Computed properties of YAu2Al2 (I4/mmm)

The starting structure is a calculated one from the Open Quantum Materials Database.

How was it computed?
Our DFT code relaxed the cell in r2SCAN, with our DFT code's soft PAW datasets, plane waves to 500 eV, Gaussian smearing of 0.1 eV. A copy was also relaxed with the hybrid HSE06 (our DFT code).

Computing times, on virtual CPUs of a shared AMD EPYC server
Method | k-points | One run
r2SCAN (our DFT code) | 10×10×10 | 44 s on 1 CPU
r2SCAN+SOC (our DFT code) | 10×10×10 | 65 s on 1 CPU
MS-B86bl (VASP) | 10×10×10 | not given
HSE06 (our DFT code) | 8×8×8 | 29 s on 6 CPUs
One run is the wall time to compute the 5-atom cell from scratch, at fixed geometry with those k-points, plus any analysis of its bands, orbitals and charges, which differs between methods.

The plasma energy is the unscreened one, from the bands' slopes on the Fermi surface, which was sampled on a fine grid of its own, and not on the k-mesh. It is not the plasmon's energy, which is shifted by transitions between bands. Among metals that have been measured, Drude fits to optical data mostly come within 10% of such values for simple and noble metals. They are up to about 40% lower for transition metals and their compounds, and lower still for strongly correlated ones. The mean over directions is a root mean square. Spin-orbit coupling can matter with Au: in tests on metals with 5d elements, it lowered the plasma energy by 5% typically and 17% at most. The resistivity is only the part that phonons cause in a perfect, ordered crystal, by the Boltzmann equation with harmonic phonons and no thermal expansion. In tests, half of 74 compounds measured 1.1 to 2 times r2SCAN's value, or 1.2 to 2.1 times PBEsol's, in part from their defects. A quarter measured more, carbides often several times as much, and a few about a third less than was computed. Spin-orbit coupling is left out, and can matter with Au: in tests with Ta, W, Re, Ir and Pt, leaving it out put the resistivity 4 to 36% low. The mean over directions is the inverse of the mean conductivity, and is near a polycrystal's value. HSE06 tends to make a metal's bands too wide and its moments too large, so a GGA is often nearer to measurement.

What does the calculation predict?
Method | Formation energy (eV/atom) | Volume per atom (Å³) | Resistivity from phonons at 300 K (mean over directions), in μΩ cm | Drude plasma energy (mean over directions), in eV
r2SCAN | −0.786 | 19.64 | 15.9 | 6.10
HSE06 | −0.759 | 19.76 | n/a | n/a

It has no band gap in r2SCAN. It has none in HSE06 either.

What is known of its stability?
At 0 K, r2SCAN finds no imaginary vibration in a supercell of 135 atoms.

Where are the atoms?
The crystal is tetragonal (I4/mmm). Its primitive cell in JSON:
{"lattice_angstrom": [[0.0, -4.12, 0.0], [-4.12, 0.0, 0.0], [2.06, -2.06, -5.7856]], "species": ["Al", "Al", "Y", "Au", "Au"], "fractional": [[0.75, 0.75, 0.5], [0.25, 0.25, 0.5], [0.0, 0.0, 0.0], [0.3821, 0.6179, 0.2357], [0.6179, 0.3821, 0.7643]]}